Crystal record: SrGdFe2O5 (Pmc21)

The starting structure is that of BaNdFe2O5 (Pmc21), with Nd replaced by Gd, and Ba replaced by Sr.

Method
VASP relaxed the atoms and the lattice in PBE+U, with PBE PAW potentials (O, Fe_pv, Sr_sv, Gd), a 520 eV cutoff, Gaussian smearing of 0.05 eV, U = 5.3 eV on Fe d, U = 6 eV on Gd f and 6×3×3 k-points along the computed cell's own vectors. The spins are collinear and spin–orbit coupling is left out, so no moment has an orbital part. An atom's moment is the part within a sphere round it, so the atoms' moments needn't add up to the cell's. In a test, such moments on V to Ni lay typically 0.2 to 0.4 μB from measured ordered moments. In a test, a search of spin orders like the one below ended with antiparallel spins for three in four known antiferromagnets, and with parallel ones for seven in eight ferromagnets.

Computing times, on virtual CPUs of a shared Intel Xeon server
Method | k-points | Work | Runs | Total CPU time
PBE+U (VASP) | 6×3×3 | 1 cell of 18 atoms, relaxed | 8 | 7.9 h
A total includes any relaxation, mostly from another method's geometry, and further runs for band edges, spin states, other properties or references, whose cells and meshes can differ.

The PBE+U formation energy is against the pure elements, each relaxed by the same method but with no U on Fe. It includes the fitted corrections of Wang et al. (2021) that the Materials Project uses: −0.687 eV for each O and −2.256 eV for each Fe. In a test on known compounds, such values lay typically 0.05 eV per atom from measured enthalpies, and over 0.18 in one case of ten. It doesn't show whether the crystal is stable against other compounds.

Results
Property | Method and value
Net spin moment of the 18-atom cell | PBE+U gives 12.00 μB
Formation energy | PBE+U gives −2.569 eV/atom
Volume | PBE+U gives 13.45 Å³ per atom

In PBE+U the state given has antiparallel spins that don't cancel, and a gap at the computed k-points. Its spins started with sizes of 5 μB on Fe and 7 μB on Gd. The crystal was first relaxed from a start with parallel spins, and two other patterns of signs were then tried at that geometry. The lower lay 48 meV per atom of Fe or Gd below the first state, so it was relaxed in its turn and is the one given. The first had parallel spins, with a net moment of 32.00 μB for this cell. An order that wasn't tried may lie lower. The relaxation kept the symmetry of the atoms and their starting spins. Any distortions of under 0.02 Å were then averaged out.

Structure
The crystal is orthorhombic, Pmc21 (No. 26), with a = 3.923 Å, b = 7.810 Å, c = 7.900 Å. These and the sites are of the conventional cell, and the computed one has 18 atoms.

Element | Site | Position | Spin moment in PBE+U (μB)
O | 2a | 0, 0.3121, 0.2514 | −0.17
O | 2b | 1/2, 0.2794, 0.0143 | −0.11
O | 2a | 0, 0.6918, 0.2501 | 0.05
O | 2b | 1/2, 0.0092, 0.2815 | −0.14
O | 2b | 1/2, 0.3486, 0.4921 | −0.07
Fe | 2b | 1/2, 0.2514, 0.2612 | −4.20
Fe | 2b | 1/2, 0.7428, 0.2360 | 3.66
Sr | 2a | 0, 0.0414, 0.9980 | 0.00
Gd | 2a | 0, 0.5103, 0.4962 | 6.84